Relaxed structures: Zr4Nb2C3N3

In Zr4Nb2C3N3, one Zr atom in 12 was replaced by Hf, W or Bi. All runs used one cell of 36 atoms, in which the atoms and the lattice relaxed.

Zr4Nb2C3N3 (C2/m), relaxed in r2SCAN:
{"group": "C2/m", "cell": {"a": 5.64, "b": 9.69, "c": 5.621, "beta": 109.65}, "sites": [["C", "2a", 0, 0, 0], ["C", "4h", 0, 0.163, 0.5], ["N", "2d", 0, 0.5, 0.5], ["N", "4g", 0, 0.3345, 0], ["Nb", "4i", 0.2232, 0, 0.7547], ["Zr", "8j", 0.245, 0.3328, 0.7466]]}

Zr4Nb2C3N3 (C2/m), relaxed in PBEsol:
{"group": "C2/m", "cell": {"a": 5.592, "b": 9.618, "c": 5.576, "beta": 109.64}, "sites": [["C", "2a", 0, 0, 0], ["C", "4h", 0, 0.1625, 0.5], ["N", "2d", 0, 0.5, 0.5], ["N", "4g", 0, 0.3352, 0], ["Nb", "4i", 0.2273, 0, 0.7549], ["Zr", "8j", 0.2454, 0.3328, 0.747]]}

Hf substituting for Zr in Zr4Nb2C3N3 (C2/m), 1 in 12, relaxed in r2SCAN:
36
Lattice="-0.9353 -4.842 -5.29 -0.9349 4.8416 -5.2897 7.518 0.0002 -5.2964" pbc="T T T"
Nb 3.929 0 -14.575
C 4.706 -1.58 -13.232
C 4.707 1.579 -13.229
Nb 5.485 0 -11.883
C -1.869 0 -10.578
C 3.765 0 -10.584
N 0.948 1.602 -10.581
Nb 2.046 0 -9.287
Zr 1.908 -3.223 -9.242
Zr -0.907 -1.62 -9.239
Zr 4.725 -1.618 -9.245
Zr -0.91 1.619 -9.239
Zr 4.723 1.619 -9.245
Zr 1.905 3.224 -9.244
C 2.823 -1.578 -7.939
N 0.014 0.016 -7.921
N 5.642 0.001 -7.941
C 2.81 1.579 -7.932
Zr 3.74 -3.223 -6.635
Zr 0.922 -1.62 -6.631
Zr 6.559 -1.618 -6.636
Nb 3.601 -0.001 -6.596
Hf 0.921 1.617 -6.632
Zr 6.558 1.619 -6.636
Zr 3.739 3.224 -6.634
N -0.934 -1.602 -5.287
N 4.7 -1.602 -5.294
C 1.874 0.012 -5.301
N -0.913 1.602 -5.301
N 4.699 1.601 -5.295
N 1.87 3.219 -5.307
Nb 0.164 0 -3.987
C 0.95 -1.593 -2.632
N 3.759 -0.001 -2.65
C 0.941 1.579 -2.646
Nb 1.72 0.004 -1.301

Hf substituting for Zr in Zr4Nb2C3N3 (C2/m), 1 in 12, relaxed in PBEsol:
36
Lattice="-0.9287 -4.8063 -5.2484 -0.9283 4.8059 -5.2481 7.4517 0.0002 -5.2525" pbc="T T T"
Nb 3.869 0 -14.458
C 4.662 -1.563 -13.126
C 4.663 1.563 -13.123
Nb 5.456 -0.001 -11.788
C -1.856 0 -10.495
C 3.729 0 -10.499
N 0.937 1.584 -10.497
Zr 1.888 -3.2 -9.171
Zr -0.903 -1.607 -9.168
Zr 4.681 -1.607 -9.173
Nb 2.003 0 -9.213
Zr -0.906 1.607 -9.168
Zr 4.68 1.607 -9.173
Zr 1.886 3.2 -9.173
C 2.796 -1.562 -7.875
N 0.01 0.013 -7.86
N 5.591 0.001 -7.877
C 2.785 1.562 -7.87
Zr 3.707 -3.199 -6.579
Zr 0.913 -1.609 -6.576
Zr 6.501 -1.606 -6.579
Hf 0.913 1.606 -6.578
Zr 6.5 1.607 -6.579
Zr 3.706 3.2 -6.579
Nb 3.59 -0.001 -6.542
N 4.658 -1.584 -5.251
C 1.857 0.011 -5.258
N -0.91 1.585 -5.257
N 4.657 1.584 -5.252
N 1.854 3.204 -5.262
N -0.928 -1.584 -5.246
Nb 0.139 0 -3.955
C 0.94 -1.575 -2.613
N 3.726 0 -2.628
C 0.932 1.563 -2.624
Nb 1.727 0.003 -1.289

W substituting for Zr in Zr4Nb2C3N3 (C2/m), 1 in 12, relaxed in r2SCAN:
36
Lattice="-0.9513 -4.8335 -5.2808 -0.9271 4.8205 -5.2732 7.4895 0.0145 -5.2727" pbc="T T T"
Nb 3.907 0.002 -14.505
C 4.68 -1.577 -13.178
C 4.684 1.583 -13.18
Nb 5.457 0.005 -11.854
Zr 5.61 3.184 -11.866
C 3.741 -0.001 -10.554
N 0.922 1.59 -10.555
Zr 1.869 -3.21 -9.22
Zr 4.704 -1.612 -9.21
Nb 2.01 0.028 -9.197
Zr -0.897 1.587 -9.195
Zr 4.666 1.625 -9.18
Zr 1.899 3.222 -9.22
C 2.787 -1.583 -7.915
N 0.027 0.028 -7.887
N 5.605 0.006 -7.898
C 2.8 1.619 -7.908
C 0.023 3.213 -7.905
W 1.013 1.65 -6.765
Zr 3.705 -3.205 -6.619
Zr 0.89 -1.585 -6.607
Nb 3.565 0.014 -6.606
Zr 6.54 1.62 -6.604
Zr 3.71 3.213 -6.6
N -0.942 -1.604 -5.269
N 4.66 -1.569 -5.288
C 1.833 0.056 -5.315
N -0.896 1.574 -5.273
N 4.673 1.606 -5.269
N 1.862 3.189 -5.304
C -0.921 4.807 -5.265
Zr 0.022 3.176 -3.968
Nb 0.155 -0.042 -3.936
N 3.739 0.005 -2.638
C 0.944 1.573 -2.625
Nb 1.718 -0.038 -1.297

W substituting for Zr in Zr4Nb2C3N3 (C2/m), 1 in 12, relaxed in PBEsol:
36
Lattice="-0.9369 -4.7975 -5.2374 -0.9183 4.7867 -5.2308 7.4225 0.0108 -5.2344" pbc="T T T"
Nb 3.85 0.001 -14.4
C 4.643 -1.557 -13.078
C 4.647 1.56 -13.077
Nb 5.436 0.002 -11.753
Zr 5.568 3.164 -11.774
C 3.71 -0.002 -10.47
N 0.921 1.57 -10.47
Zr 1.862 -3.189 -9.15
Zr 4.663 -1.6 -9.141
Nb 1.977 0.019 -9.144
Zr -0.888 1.581 -9.124
Zr 4.627 1.611 -9.116
C 2.768 -1.562 -7.854
N 0.027 0.029 -7.822
N 5.56 0.003 -7.839
C 2.764 1.592 -7.849
C 0.028 3.193 -7.83
W 0.997 1.61 -6.679
Zr 3.678 -3.184 -6.564
Zr 0.891 -1.579 -6.554
Zr 6.479 1.606 -6.552
Zr 3.677 3.191 -6.551
Nb 3.566 0.011 -6.547
C 1.82 0.055 -5.272
N 1.842 3.171 -5.265
N -0.929 -1.586 -5.227
N 4.625 -1.555 -5.246
N -0.877 1.558 -5.235
N 4.632 1.586 -5.231
C -0.914 4.777 -5.224
Zr 2.793 -1.582 -3.924
Nb 0.13 -0.028 -3.917
Zr 0.031 3.168 -3.924
N 3.704 0.004 -2.618
C 0.937 1.555 -2.606
Nb 1.723 -0.025 -1.29

Bi substituting for Zr in Zr4Nb2C3N3 (C2/m), 1 in 12, relaxed in r2SCAN:
36
Lattice="-0.9359 -4.8707 -5.3174 -0.9381 4.8803 -5.3259 7.5784 0.003 -5.3363" pbc="T T T"
Nb 3.972 0.014 -14.672
C 4.747 -1.579 -13.321
C 4.758 1.596 -13.313
Zr 2.859 -1.611 -11.984
Nb 5.515 -0.001 -11.955
N 1.023 -1.527 -10.58
C 3.807 0.01 -10.646
N 0.977 1.625 -10.636
N 6.527 1.604 -10.614
N 3.803 3.255 -10.645
Nb 2.098 -0.007 -9.367
Zr 1.948 -3.241 -9.282
Zr 4.77 -1.626 -9.305
Zr 4.767 1.638 -9.303
Zr 1.952 3.251 -9.318
N -0.028 -0.059 -8.054
C 2.86 -1.578 -7.983
N 5.696 0.004 -7.997
C 2.903 1.566 -8
N 2.85 4.874 -7.986
Zr 3.775 -3.254 -6.678
Zr 0.935 -1.642 -6.676
Zr 6.58 -1.605 -6.682
Bi 0.943 1.649 -6.717
Zr 6.609 1.639 -6.686
Nb 3.693 -0.042 -6.609
N -0.935 -1.606 -5.319
C 1.926 -0.033 -5.291
C 7.571 0.004 -5.343
N 4.747 1.617 -5.328
Zr 0.002 -3.25 -4.002
Nb 0.165 0.015 -4.009
Zr 0.013 3.232 -3.986
C 0.913 -1.499 -2.71
C 0.942 1.598 -2.682
Nb 1.725 0.069 -1.306

Bi substituting for Zr in Zr4Nb2C3N3 (C2/m), 1 in 12, relaxed in PBEsol:
36
Lattice="-0.93 -4.8361 -5.2757 -0.9283 4.8442 -5.2834 7.5101 0.0056 -5.2932" pbc="T T T"
Nb 3.911 0.013 -14.554
C 4.702 -1.563 -13.216
C 4.714 1.579 -13.207
Zr 2.833 -1.599 -11.886
Nb 5.487 -0.003 -11.86
C 3.773 0.011 -10.561
N 0.967 1.607 -10.552
N 3.771 3.234 -10.555
N 1.004 -1.509 -10.502
N 6.478 1.583 -10.532
Nb 2.058 -0.003 -9.287
Zr 1.927 -3.218 -9.208
Zr 4.723 -1.614 -9.233
Zr 4.721 1.628 -9.23
Zr 1.932 3.227 -9.243
N -0.028 -0.058 -7.989
C 2.833 -1.563 -7.919
N 5.645 0.007 -7.936
C 2.881 1.553 -7.936
N 2.825 4.84 -7.922
Bi 0.937 1.638 -6.657
Nb 0.803 -4.769 -6.573
Zr 3.74 -3.227 -6.621
Zr 0.928 -1.631 -6.621
Zr 6.519 -1.589 -6.628
Nb 3.686 -0.039 -6.562
Zr 6.552 1.63 -6.631
N -0.929 -1.589 -5.278
C 1.908 -0.031 -5.25
C 7.502 0.007 -5.299
N 4.705 1.6 -5.285
Zr 0.001 -3.222 -3.973
Nb 0.13 0.015 -3.977
Zr 0.009 3.208 -3.958
C 0.906 -1.486 -2.685
C 0.933 1.582 -2.659
